Cubic Zr2Pt6B from first principles

This crystal was built from Sc2Ni6B (Fm-3m) by replacing Ni by Pt, then replacing Sc by Zr.

How was it computed?
The geometry is from r2SCAN (our DFT code, 500 eV cutoff) under symmetry constraints. Values from the hybrid HSE06 (our DFT code), PBEsol (our DFT code) and the machine-learned potential PET-MAD-S 1.6 follow a separate relaxation.

Computing times, on virtual CPUs of a shared AMD EPYC server
Method | k-points | One run
r2SCAN (our DFT code) | 7×7×7 | 35 s on 1 CPU
r2SCAN (VASP) | 7×7×7 | not given
PBEsol (our DFT code) | 7×7×7 | 20 s on 1 CPU
SCAN (VASP) | 7×7×7 | not given
HSE06 (our DFT code) | 7×7×7 | 47 s on 8 CPUs
PET-MAD-S 1.6 | n/a | under 1 s on 1 CPU
One run is the wall time to compute the 9-atom cell from scratch, at fixed geometry with those k-points, plus any analysis of its bands, orbitals and charges, which differs between methods.

A machine-learned potential finds that this structure, once disturbed, distorts and gains at least 79 meV per atom. HSE06 tends to make a metal's bands too wide and its moments too large, so a GGA is often nearer to measurement. The density of states is a broadened average over interpolated bands, and can be 20% or more from the value at the Fermi level itself.

Where are the atoms?
data_Zr2Pt6B
_symmetry_space_group_name_H-M 'Fm-3m'
_symmetry_Int_Tables_number 225
_cell_length_a 8.265
_cell_length_b 8.265
_cell_length_c 8.265
_cell_angle_alpha 90
_cell_angle_beta 90
_cell_angle_gamma 90
loop_
_atom_site_label
_atom_site_fract_x
_atom_site_fract_y
_atom_site_fract_z
B1 0 0 0
Zr1 0.25 0.25 0.25
Pt1 0 0 0.2587

What does the calculation predict?
Property | r2SCAN | HSE06 | PBEsol | PET-MAD-S 1.6
Formation energy (eV/atom) | −0.793 | −0.875 | −0.756 | −0.866
Volume per atom (Å³) | 15.68 | 15.58 | 15.39 | 15.72
Density of states at E_F (states/eV per atom) | 1.07 | 0.90 | 1.12 | n/a
Highest phonon at Γ (cm⁻¹) | n/a | 498 | 509 | 513

It has no band gap in r2SCAN, and the states at the Fermi level are mainly Pt d and Zr d. It has none in HSE06 either.

What is known of its stability?
At 0 K, r2SCAN finds it unstable against strain, though optB88-vdW in the program VASP finds no imaginary vibration at the zone centre.